Cubic Zn3Cr4O6F6 from first principles

The starting structure is that of Zn3Sb4O6F6 (I-43m), with Sb replaced by Cr.

Method
VASP relaxed the atoms and the lattice in PBE+U, with PBE PAW potentials (O, F, Cr_pv, Zn), a 520 eV cutoff, Gaussian smearing of 0.05 eV, U = 3.7 eV on Cr d and 4×4×4 k-points along the computed cell's own vectors. r2SCAN was run once at that geometry, with no U, from the same starting spins. Its potential for Cr has the 3p shell in the core. The spins are collinear and spin–orbit coupling is left out, so no moment has an orbital part. An atom's moment is the part within a sphere round it, so the atoms' moments needn't add up to the cell's. In a test, such moments on V to Ni lay typically 0.2 to 0.4 μB from measured ordered moments. In a test, a search of spin orders like the one below ended with antiparallel spins for three in four known antiferromagnets, and with parallel ones for seven in eight ferromagnets.

Computing times, on virtual CPUs of a shared server
Method | k-points | Work | Runs | Total CPU time
PBE+U (VASP) | 4×4×4 | 1 cell of 19 atoms, relaxed | 4 | 82 min
r2SCAN (VASP) | 4×4×4 | 1 cell of 19 atoms, fixed geometry | 1 | 47 min
A total includes any relaxation, mostly from another method's geometry, and further runs for band edges, spin states, other properties or references, whose cells and meshes can differ.

A machine-learned potential finds that the relaxed structure, once disturbed, distorts and gains about 222 meV per atom or more. The PBE+U formation energy is against the pure elements, each relaxed by the same method but with no U on Cr. It includes the fitted corrections of Wang et al. (2021) that the Materials Project uses: −0.687 eV for each O, −0.462 eV for each F and −1.999 eV for each Cr. In a test on known compounds, such values lay typically 0.05 eV per atom from measured enthalpies, and over 0.18 in one case of ten. It doesn't show whether the crystal is stable against other compounds.

Structure
The crystal is cubic (I-43m). Its 19-atom cell in POSCAR format:
Zn3Cr4O6F6
1.0
-4.1056 4.1056 4.1056
4.1056 -4.1056 4.1056
4.1056 4.1056 -4.1056
O F Cr Zn
6 6 4 3
Direct
0 0.7494 0.7494
0.2506 0 0.2506
0 0.2506 0.2506
0.7494 0 0.7494
0.2506 0.2506 0
0.7494 0.7494 0
0.25 0.75 0.5
0.75 0.25 0.5
0.5 0.25 0.75
0.5 0.75 0.25
0.75 0.5 0.25
0.25 0.5 0.75
0.2763 0 0
0 0 0.2763
0 0.2763 0
0.7237 0.7237 0.7237
0 0.5 0.5
0.5 0 0.5
0.5 0.5 0

Spin moments in μB, in the same order of atoms:
PBE+U: −0.11 −0.11 −0.11 −0.11 −0.11 −0.11 0.00 0.00 0.00 0.00 0.00 0.00 3.06 3.06 3.06 3.06 0.00 0.00 0.00
r2SCAN: −0.07 −0.07 −0.07 −0.07 −0.07 −0.07 0.00 0.00 0.00 0.00 0.00 0.00 2.96 2.96 2.96 2.96 0.00 0.00 0.00

Results
Net spin moment of the 19-atom cell: PBE+U gives 12.00 μB, r2SCAN gives 11.99 μB
Formation energy: PBE+U gives −2.052 eV/atom
Volume: PBE+U gives 14.57 Å³ per atom

In PBE+U the state given has parallel spins, and a gap at the computed k-points. Its spins started with sizes of 4 μB on Cr. The crystal was first relaxed from a start with parallel spins, and two other patterns of signs were then tried at that geometry. The first state is the one given. The nearest other had antiparallel spins that don't cancel, with a net moment of 6.00 μB for this cell, and lay 47 meV per atom of Cr above it. An order that wasn't tried may lie lower. The relaxation kept the symmetry of the atoms and their starting spins. Any distortions of under 0.02 Å were then averaged out.